Relaxed structures: NbCo2Al3

Films of NbCo2Al3 with (110) faces were cut to different thicknesses. Each has the bulk's composition, and bare surfaces. Indices refer to the conventional cell of the ordered crystal (P4/mmm). The in-plane lattice was held at the bulk's, and all atoms relaxed.

The (110) surface of NbCo2Al3 (P4/mmm), 4.0 Å film, relaxed in r2SCAN:
12
Lattice="9.6836 0 0 0 4.015 0 0 0 15.0035" pbc="T T F"
Al 2.077 0 6.505
Al 4.842 0 6.476
Al 7.607 0 6.505
Co 3.44 2.007 6.516
Co 6.244 2.007 6.516
Nb 0 2.007 6.595
Nb 0 0 8.408
Co 3.44 0 8.487
Co 6.244 0 8.487
Al 2.077 2.007 8.498
Al 4.842 2.007 8.527
Al 7.607 2.007 8.498

The (110) surface of NbCo2Al3 (P4/mmm), 4.0 Å film, relaxed in PBEsol:
12
Lattice="9.652 0 0 0 4.007 0 0 0 15.0035" pbc="T T F"
Al 2.058 0 6.496
Al 4.826 0 6.457
Al 7.594 0 6.496
Co 3.427 2.004 6.524
Co 6.225 2.004 6.524
Nb 0 2.004 6.603
Nb 0 0 8.401
Co 3.427 0 8.48
Co 6.225 0 8.48
Al 2.058 2.004 8.507
Al 4.826 2.004 8.546
Al 7.594 2.004 8.507

The (110) surface of NbCo2Al3 (P4/mmm), 6.0 Å film, relaxed in r2SCAN:
18
Lattice="9.6836 0 0 0 4.015 0 0 0 17.007" pbc="T T F"
Al 4.842 0 6.424
Al 2.053 0 6.45
Al 7.631 0 6.45
Nb 0 2.007 6.565
Co 3.444 2.007 6.575
Co 6.239 2.007 6.575
Nb 0 0 8.504
Co 3.438 0 8.504
Co 6.246 0 8.504
Al 2.05 2.007 8.504
Al 4.842 2.007 8.504
Al 7.633 2.007 8.504
Nb 0 2.007 10.442
Co 3.444 2.007 10.432
Co 6.239 2.007 10.432
Al 2.053 0 10.557
Al 4.842 0 10.583
Al 7.631 0 10.557

The (110) surface of NbCo2Al3 (P4/mmm), 6.0 Å film, relaxed in PBEsol:
18
Lattice="9.652 0 0 0 4.007 0 0 0 17.007" pbc="T T F"
Al 2.039 0 6.45
Al 4.826 0 6.407
Al 7.613 0 6.45
Nb 0 2.004 6.59
Co 3.431 2.004 6.575
Co 6.221 2.004 6.575
Nb 0 0 8.504
Co 3.426 0 8.504
Co 6.226 0 8.504
Al 2.044 2.004 8.504
Al 4.826 2.004 8.504
Al 7.608 2.004 8.504
Nb 0 2.004 10.417
Co 3.431 2.004 10.432
Co 6.221 2.004 10.432
Al 2.039 0 10.557
Al 4.826 0 10.6
Al 7.613 0 10.557

The (110) surface of NbCo2Al3 (P4/mmm), 8.0 Å film, relaxed in r2SCAN:
24
Lattice="9.6836 0 0 0 4.015 0 0 0 19.0105" pbc="T T F"
Al 2.084 0 6.426
Al 4.842 0 6.402
Al 7.6 0 6.426
Nb 0 2.007 6.56
Co 3.45 2.007 6.576
Co 6.234 2.007 6.576
Nb 0 0 8.454
Co 3.423 0 8.522
Co 6.261 0 8.522
Al 2.052 2.007 8.48
Al 4.842 2.007 8.506
Al 7.631 2.007 8.48
Al 2.052 0 10.53
Al 4.842 0 10.504
Al 7.631 0 10.53
Co 3.423 2.007 10.489
Co 6.261 2.007 10.489
Nb 0 2.007 10.557
Co 3.45 0 12.435
Co 6.234 0 12.435
Nb 0 0 12.451
Al 2.084 2.007 12.585
Al 4.842 2.007 12.609
Al 7.6 2.007 12.585

The (110) surface of NbCo2Al3 (P4/mmm), 8.0 Å film, relaxed in PBEsol:
24
Lattice="9.652 0 0 0 4.007 0 0 0 19.0105" pbc="T T F"
Al 2.064 0 6.425
Al 4.826 0 6.384
Al 7.588 0 6.425
Nb 0 2.004 6.579
Co 3.433 2.004 6.579
Co 6.22 2.004 6.579
Nb 0 0 8.455
Co 3.408 0 8.519
Co 6.244 0 8.519
Al 2.039 2.004 8.488
Al 4.826 2.004 8.511
Al 7.613 2.004 8.488
Al 2.039 0 10.523
Al 4.826 0 10.5
Al 7.613 0 10.523
Co 3.408 2.004 10.492
Co 6.244 2.004 10.492
Nb 0 2.004 10.555
Nb 0 0 12.431
Co 3.433 0 12.432
Co 6.22 0 12.432
Al 2.064 2.004 12.585
Al 4.826 2.004 12.626
Al 7.588 2.004 12.585
